Computed properties of CBrN (R3m)

This crystal was built from CIN (R3m) by replacing I by Br.

How was it computed?
VASP relaxed the cell in HSE06+D3, with PBE PAW potentials (C, N, Br), a 520 eV cutoff, Gaussian smearing of 0.02 eV, 25% exact exchange screened at 0.2 1/Å, and energies, forces and stresses corrected to twice the k-points along each axis by r2SCAN's change. That geometry also served for the hybrid HISS+SOC (our DFT code). A copy was also relaxed with r2SCAN+D3(BJ) (our DFT code).

Computing times, on virtual CPUs of a shared AMD EPYC server
Method | k-points | One run
HSE06+D3 (VASP) | 4×4×4 | not given
r2SCAN+D3(BJ) (our DFT code) | 7×7×7 | 18 s on 1 CPU
MVS (VASP) | 7×7×7 | not given
r2SCAN+D4 (VASP) | 7×7×7 | not given
HISS+SOC (our DFT code) | 4×4×4 | 84 s on 1 CPU
RPA@r2SCAN (VASP) | n/a | not given
HSE06+BSE (VASP) | 8×8×8 | not given
One run is the wall time to compute the 3-atom cell from scratch, at fixed geometry with those k-points, plus any analysis of its bands, orbitals and charges, which differs between methods. Semilocal runs correct the energies, forces and stresses of HSE06+D3 (VASP) for a coarse k-mesh, and a single run's time leaves them out. The time of a method with +BSE in its name includes its semilocal bands and screening, but not the run whose gap it borrows. The RPA's time for a cell covers about twenty starts of its program, on the primitive cell and several k-meshes, which count as one run.

The formation energy's elemental references include the Br2 molecule and diamond-cubic C. HSE06+D3 (VASP): In tests on layered crystals, this functional mostly had a layer's own lattice within 1%, but put the layers 2 to 3% too far apart. HISS is a doubly range-separated hybrid on PBE, with exact exchange only at middle range. The HSE06+D3 k-mesh is coarse, which can put its gap about 0.05 eV off.

Where are the atoms?
data_CBrN
_symmetry_space_group_name_H-M 'R3m'
_symmetry_Int_Tables_number 160
_cell_length_a 6.594
_cell_length_b 6.594
_cell_length_c 5.714
_cell_angle_alpha 90
_cell_angle_beta 90
_cell_angle_gamma 120
loop_
_atom_site_label
_atom_site_fract_x
_atom_site_fract_y
_atom_site_fract_z
C1 0 0 0.6704
N1 0 0 0.468
Br1 0 0 0.9816

What is known of its stability?
At 0 K, rVV10 in our DFT code finds no imaginary vibration at the zone centre. In r2SCAN+D3(BJ) it is unstable against its elements. The RPA's numerical error is about 5 meV per atom in a crystal with a clear gap and 15 in one without, or at times three times that, so it doesn't resolve smaller differences. In RPA@r2SCAN (VASP), at the HSE06+D3 geometry, this crystal's formation energy from the elements is 0.447 eV/atom.

What does the calculation predict?
Method | Band gap (eV) | Formation energy (eV/atom) | Volume per atom (Å³) | Bulk modulus (GPa)
HSE06+D3 | 6.69 | n/a | 23.91 | 8
r2SCAN+D3(BJ) | 5.68 | 0.383 | 21.71 | 11
HISS+SOC | 7.36 | n/a | n/a | n/a

In HSE06+D3 the gap is indirect; the valence edge is mainly Br p and N p. Local-orbital LDA in the program CP2K disagrees on the volume per atom, giving 19.65 Å³. Excitons were added by the Bethe-Salpeter equation (HSE06+BSE, in VASP), on PBEsol bands moved rigidly to the gap of HSE06+D3. In tests, such excitons' binding energies lay up to 35% above those of published calculations. The ions are held still. In a polar crystal their screening weakens the real binding, at times severalfold if it is well under 1 eV. The equation's k-mesh and limited bands can put its refractive index 5% off, or 10% near the absorption edge. HSE06's gap is often 1 to 3 eV too narrow in a wide-gap crystal, and about 1 eV in a thin film, which puts the excitons too low by as much, and an index up to 15% too high. In HSE06+BSE, the lowest direct exciton's binding energy is 2.89 eV, the lowest bright exciton's energy is 4.11 eV and the mean refractive index at 589 nm is 1.80. The binding energy counts from the smallest direct gap, and that exciton is dark or weak. The cohesive energies that follow leave out zero-point motion and spin-orbit coupling. Auxiliary-field quantum Monte Carlo (AFQMC, in our DFT code with VASP) gives a cohesive energy of 4.11 ± 0.05 eV/atom at the HSE06+D3 geometry, while PBEsol gives 4.56, r2SCAN gives 4.06, Hartree-Fock gives 2.17 and the RPA on Hartree-Fock's orbitals gives 3.64.